Relaxed structures: Si4Ge3C

One point defect at a time was put into Si4Ge3C: Ge vacancy; Si-on-Ge antisite. The perfect cell has 32 atoms. Its lattice was held, and the atoms relaxed.

A neutral Ge vacancy in Si4Ge3C (P-43m), 32-atom cell, relaxed in PBE (GPAW):
{"group": "I-42m", "cell": {"a": 10.598, "c": 10.598}, "sites": [["C", "8i", 0.2482, 0.2482, 0.9936], ["Ge", "2b", 0, 0, 0.5], ["Ge", "4c", 0, 0.5, 0], ["Ge", "16j", 0.0019, 0.2407, 0.2424], ["Si", "8i", 0.1217, 0.1217, 0.0736], ["Si", "8i", 0.1417, 0.1417, 0.6103], ["Si", "16j", 0.1398, 0.3577, 0.3843]]}

A neutral Si-on-Ge antisite in Si4Ge3C (P-43m), 32-atom cell, relaxed in PBE (GPAW):
{"group": "I-42m", "cell": {"a": 10.598, "c": 10.598}, "sites": [["C", "8i", 0.249, 0.249, 0.9996], ["Ge", "2b", 0, 0, 0.5], ["Ge", "4c", 0, 0.5, 0], ["Ge", "16j", 0, 0.2493, 0.7499], ["Si", "2a", 0, 0, 0], ["Si", "8i", 0.1366, 0.1366, 0.1091], ["Si", "8i", 0.1399, 0.1399, 0.6103], ["Si", "16j", 0.1391, 0.3606, 0.8887]]}
